Relaxed structures: Ba3Ti2PbO9

One point defect at a time was put into Ba3Ti2PbO9: O vacancy (next to 1 Pb and 1 Ti); Pb-on-Ti antisite; Ba interstitial. The perfect cell has 30 atoms. Its lattice was held, and the atoms relaxed.

Ba3Ti2PbO9 (P-3m1), relaxed in HSE06:
{"group": "P-3m1", "cell": {"a": 5.749, "c": 7.058}, "sites": [["Ba", "1a", 0, 0, 0], ["Ba", "2d", "1/3", "2/3", 0.6713], ["O", "3e", 0, 0.5, 0], ["O", "6i", 0.1743, 0.3486, 0.3216], ["Pb", "1b", 0, 0, 0.5], ["Ti", "2d", "1/3", "2/3", 0.1594]]}

A neutral O vacancy (next to 1 Pb and 1 Ti) in Ba3Ti2PbO9 (P-3m1), 30-atom cell, relaxed in HSE06:
29
Lattice="5.7486 0 0 -2.8743 4.9784 0 0 0 14.1161" pbc="T T T"
Ba -2.776 4.922 0.018
Ti 3.012 1.58 1.226
O 1.624 0.847 2.201
O 2.953 3.148 2.201
O 4.387 0.786 2.258
Ba 0.122 3.249 2.281
Pb -2.758 4.912 3.662
Ba 2.897 1.646 4.738
O -0.307 2.008 4.769
O 0.982 4.24 4.769
Ti 0.052 3.289 6.058
O 2.699 0.081 7.011
O 1.351 2.539 7.032
O 4.154 2.6 7.011
Ba 5.7 0.028 7.143
Ti 2.884 1.654 8.241
O 4.229 0.877 9.244
O 1.452 0.9 9.293
O 2.82 3.271 9.293
Ba -0.01 3.325 9.506
Pb -2.847 4.962 10.628
O 0.006 1.735 11.769
O -1.348 4.097 11.81
O 1.374 4.106 11.769
Ba 2.913 1.637 11.874
Ti 0.075 3.276 13.059
O 1.471 2.469 14.033
O -1.335 2.453 14.082
O 0.083 4.908 14.082

A neutral O vacancy (next to 1 Pb and 1 Ti) in Ba3Ti2PbO9 (P-3m1), 30-atom cell, relaxed in PBEsol:
29
Lattice="5.7445 0 0 -2.8723 4.9749 0 0 0 14.1132" pbc="T T T"
Ba -2.767 4.914 0.037
Ti 3.024 1.571 1.229
O 1.614 0.843 2.21
O 2.949 3.156 2.21
O 4.39 0.782 2.26
Ba 0.137 3.237 2.286
Pb -2.732 4.894 3.687
Ba 2.903 1.641 4.725
O -0.311 2.003 4.749
O 0.982 4.243 4.749
Ti 0.046 3.29 6.048
O 2.689 0.083 6.992
O 1.351 2.537 7.027
O 4.145 2.605 6.992
Ba 5.697 0.027 7.143
Ti 2.878 1.655 8.222
O 4.231 0.874 9.228
O 1.451 0.904 9.279
O 2.815 3.266 9.279
Ba -0.012 3.323 9.504
Pb -2.849 4.962 10.626
O -0.004 1.75 11.772
O -1.347 4.094 11.824
O 1.355 4.103 11.772
Ba 2.909 1.637 11.885
Ti 0.077 3.272 13.064
O 1.476 2.465 14.04
O -1.343 2.448 14.09
O 0.08 4.914 14.09

A neutral O vacancy (next to 1 Pb and 1 Ti) in Ba3Ti2PbO9 (P-3m1), 30-atom cell, relaxed in r2SCAN:
29
Lattice="5.7744 0 0 -2.8872 5.0008 0 0 0 14.1801" pbc="T T T"
Ba -2.79 4.944 0.02
Ti 3.028 1.586 1.23
O 1.628 0.85 2.214
O 2.965 3.166 2.214
O 4.406 0.79 2.273
Ba 0.123 3.263 2.293
Pb -2.764 4.93 3.682
Ba 2.907 1.656 4.75
O -0.303 2.012 4.788
O 0.994 4.258 4.788
Ti 0.053 3.303 6.084
O 2.713 0.079 7.04
O 4.175 2.612 7.04
O 1.36 2.549 7.064
Ba 5.722 0.03 7.171
Ti 2.896 1.662 8.273
O 1.46 0.906 9.333
O 4.249 0.881 9.284
O 2.833 3.283 9.333
Ba -0.013 3.341 9.543
Pb -2.862 4.986 10.676
O 0.004 1.747 11.827
O 1.376 4.124 11.827
Ba 2.923 1.646 11.923
O -1.353 4.115 11.869
Ti 0.075 3.291 13.121
O 1.479 2.48 14.103
O -1.345 2.463 14.15
O 0.082 4.934 14.15

A neutral O vacancy (next to 1 Pb and 1 Ti) in Ba3Ti2PbO9 (P-3m1), 30-atom cell, relaxed in r2SCAN+rVV10:
29
Lattice="5.755 0 0 -2.8775 4.984 0 0 0 14.132" pbc="T T T"
Ba -2.78 4.928 0.025
Ti 3.019 1.579 1.221
O 1.618 0.847 2.212
O 2.953 3.16 2.212
O 4.393 0.786 2.273
Ba 0.124 3.251 2.288
Pb -2.743 4.906 3.678
Ba 2.892 1.653 4.72
O -0.299 1.999 4.768
O 0.997 4.243 4.768
Ti 0.05 3.294 6.059
O 2.703 0.079 7.014
O 1.357 2.539 7.043
O 4.161 2.604 7.014
Ba 5.697 0.033 7.139
Ti 2.882 1.659 8.239
O 1.455 0.903 9.303
O 4.236 0.877 9.256
O 2.823 3.273 9.303
Ba -0.016 3.332 9.506
Pb -2.854 4.97 10.639
O 0.004 1.742 11.79
O -1.349 4.101 11.832
O 1.371 4.109 11.79
Ba 2.912 1.641 11.876
Ti 0.075 3.279 13.074
O -1.343 2.453 14.106
O 1.479 2.469 14.059
O 0.082 4.921 14.106

A neutral Pb-on-Ti antisite in Ba3Ti2PbO9 (P-3m1), 30-atom cell, relaxed in HSE06:
30
Lattice="5.7486 0 0 -2.8743 4.9784 0 0 0 14.1161" pbc="T T T"
Ti 2.874 1.659 1.082
O 1.513 0.873 2.208
O 4.236 0.873 2.208
O 2.874 3.232 2.208
Ba 0 3.319 2.274
Pb 0 0 3.411
O 0 1.658 4.686
Ba 2.874 1.659 4.685
O -1.439 4.15 4.686
O 1.439 4.15 4.686
Pb 0 3.319 5.961
Ba 0 0 7.096
O 2.874 0.08 7.16
O 1.507 2.449 7.16
O 4.242 2.449 7.16
Ti 2.874 1.659 8.279
O 1.498 0.865 9.399
O 4.251 0.865 9.399
O 2.874 3.249 9.399
Ba 0 3.319 9.47
Pb 0 0 10.626
Ba 2.874 1.659 11.805
O 0 1.741 11.857
O -1.367 4.108 11.857
O 1.367 4.108 11.857
Ti 0 3.319 12.996
Ba 0 0 14.081
O -1.434 2.491 14.093
O 1.434 2.491 14.093
O 0 4.975 14.093

A neutral Pb-on-Ti antisite in Ba3Ti2PbO9 (P-3m1), 30-atom cell, relaxed in PBEsol:
30
Lattice="5.7445 0 0 -2.8723 4.9749 0 0 0 14.1132" pbc="T T T"
Ti 2.872 1.658 1.068
O 1.515 0.875 2.196
O 4.229 0.875 2.196
O 2.872 3.225 2.196
Ba 0 3.317 2.276
Pb 0 0 3.4
O 0 1.656 4.684
Ba 2.872 1.658 4.681
O -1.438 4.147 4.684
O 1.438 4.147 4.684
Pb 0 3.317 5.966
Ba 0 0 7.095
O 2.872 0.085 7.165
O 1.51 2.445 7.165
O 4.235 2.445 7.165
Ti 2.872 1.658 8.281
O 1.501 0.867 9.397
O 4.244 0.867 9.397
O 2.872 3.242 9.397
Ba 0 3.317 9.473
Pb 0 0 10.628
Ba 2.872 1.658 11.801
O 0 1.744 11.862
O -1.362 4.103 11.862
O 1.362 4.103 11.862
Ti 0 3.317 13.001
Ba 0 0 14.077
O -1.434 2.489 14.088
O 1.434 2.489 14.088
O 0 4.972 14.088

A neutral Pb-on-Ti antisite in Ba3Ti2PbO9 (P-3m1), 30-atom cell, relaxed in r2SCAN:
30
Lattice="5.7744 0 0 -2.8872 5.0008 0 0 0 14.1801" pbc="T T T"
Ti 2.887 1.667 1.083
O 1.521 0.878 2.216
O 4.253 0.878 2.216
O 2.887 3.244 2.216
Ba 0 3.334 2.289
Pb 0 0 3.425
O 0 1.665 4.707
Ba 2.887 1.667 4.705
O -1.445 4.168 4.707
O 1.445 4.168 4.707
Pb 0 3.334 5.989
Ba 0 0 7.127
O 2.887 0.083 7.193
O 1.515 2.459 7.193
O 4.259 2.459 7.193
Ti 2.887 1.667 8.316
O 1.506 0.87 9.44
O 4.268 0.87 9.44
O 2.887 3.261 9.44
Ba 0 3.334 9.513
Pb 0 0 10.675
Ba 2.887 1.667 11.856
O 0 1.75 11.913
O -1.371 4.126 11.913
O 1.371 4.126 11.913
Ti 0 3.334 13.058
Ba 0 0 14.146
O -1.441 2.502 14.157
O 1.441 2.502 14.157
O 0 4.998 14.157

A neutral Pb-on-Ti antisite in Ba3Ti2PbO9 (P-3m1), 30-atom cell, relaxed in r2SCAN+rVV10:
30
Lattice="5.755 0 0 -2.8775 4.984 0 0 0 14.132" pbc="T T T"
Ti 2.877 1.661 1.077
O 1.516 0.875 2.21
O 4.239 0.875 2.21
O 2.877 3.233 2.21
Ba 0 3.323 2.285
Pb 0 0 3.412
O 0 1.66 4.692
Ba 2.877 1.661 4.688
O -1.44 4.154 4.692
O 1.44 4.154 4.692
Pb 0 3.323 5.969
Ba 0 0 7.101
O 2.877 0.082 7.168
O 1.51 2.451 7.168
O 4.245 2.451 7.168
Ti 2.877 1.661 8.288
O 1.501 0.866 9.409
O 4.254 0.866 9.409
O 2.877 3.251 9.409
Ba 0 3.323 9.48
Pb 0 0 10.639
Ba 2.877 1.661 11.813
O 0 1.744 11.872
O -1.367 4.112 11.872
O 1.367 4.112 11.872
Ti 0 3.323 13.015
Ba 0 0 14.098
O -1.436 2.493 14.109
O 1.436 2.493 14.109
O 0 4.981 14.109

A neutral Ba interstitial in Ba3Ti2PbO9 (P-3m1), 30-atom cell, relaxed in HSE06:
{"group": "C2/m", "cell": {"a": 9.957, "b": 5.749, "c": 14.116, "beta": 90.0}, "sites": [["Ba", "2d", 0, 0.5, 0.5], ["Ba", "4i", 0.0198, 0, 0.2332], ["Ba", "4i", 0.1639, 0.5, 0.9194], ["Ba", "4i", 0.2307, 0.5, 0.3739], ["O", "4i", 0.0123, 0.5, 0.2266], ["O", "4i", 0.1613, 0, 0.9101], ["O", "4i", 0.2285, 0, 0.4176], ["O", "8j", 0.0565, 0.2523, 0.6296], ["O", "8j", 0.1012, 0.263, 0.0768], ["O", "8j", 0.2464, 0.2592, 0.764], ["Pb", "2a", 0, 0, 0], ["Pb", "2c", 0, 0, 0.5], ["Ti", "4i", 0.1547, 0.5, 0.6894], ["Ti", "4i", 0.1677, 0.5, 0.1554]]}

A neutral Ba interstitial in Ba3Ti2PbO9 (P-3m1), 30-atom cell, relaxed in r2SCAN:
{"group": "C2/m", "cell": {"a": 10.002, "b": 5.774, "c": 14.18, "beta": 90.0}, "sites": [["Ba", "2d", 0, 0.5, 0.5], ["Ba", "4i", 0.0201, 0, 0.7669], ["Ba", "4i", 0.1637, 0.5, 0.0806], ["Ba", "4i", 0.2307, 0.5, 0.6259], ["O", "4i", 0.0122, 0.5, 0.7732], ["O", "4i", 0.1615, 0, 0.0902], ["O", "4i", 0.2282, 0, 0.5822], ["O", "8j", 0.0562, 0.2519, 0.3703], ["O", "8j", 0.1014, 0.2632, 0.9232], ["O", "8j", 0.2463, 0.2592, 0.2359], ["Pb", "2a", 0, 0, 0], ["Pb", "2c", 0, 0, 0.5], ["Ti", "4i", 0.1545, 0.5, 0.3105], ["Ti", "4i", 0.168, 0.5, 0.8443]]}

A neutral Ba interstitial in Ba3Ti2PbO9 (P-3m1), 30-atom cell, relaxed in r2SCAN+rVV10:
{"group": "C2/m", "cell": {"a": 9.968, "b": 5.755, "c": 14.132, "beta": 90.0}, "sites": [["Ba", "2d", 0, 0.5, 0.5], ["Ba", "4i", 0.0197, 0, 0.7672], ["Ba", "4i", 0.1636, 0.5, 0.0805], ["Ba", "4i", 0.2307, 0.5, 0.6252], ["O", "4i", 0.0117, 0.5, 0.7731], ["O", "4i", 0.1615, 0, 0.0903], ["O", "4i", 0.2286, 0, 0.5811], ["O", "8j", 0.0554, 0.2514, 0.3699], ["O", "8j", 0.1018, 0.2631, 0.9233], ["O", "8j", 0.2467, 0.2592, 0.2361], ["Pb", "2a", 0, 0, 0], ["Pb", "2c", 0, 0, 0.5], ["Ti", "4i", 0.1544, 0.5, 0.3104], ["Ti", "4i", 0.1684, 0.5, 0.844]]}
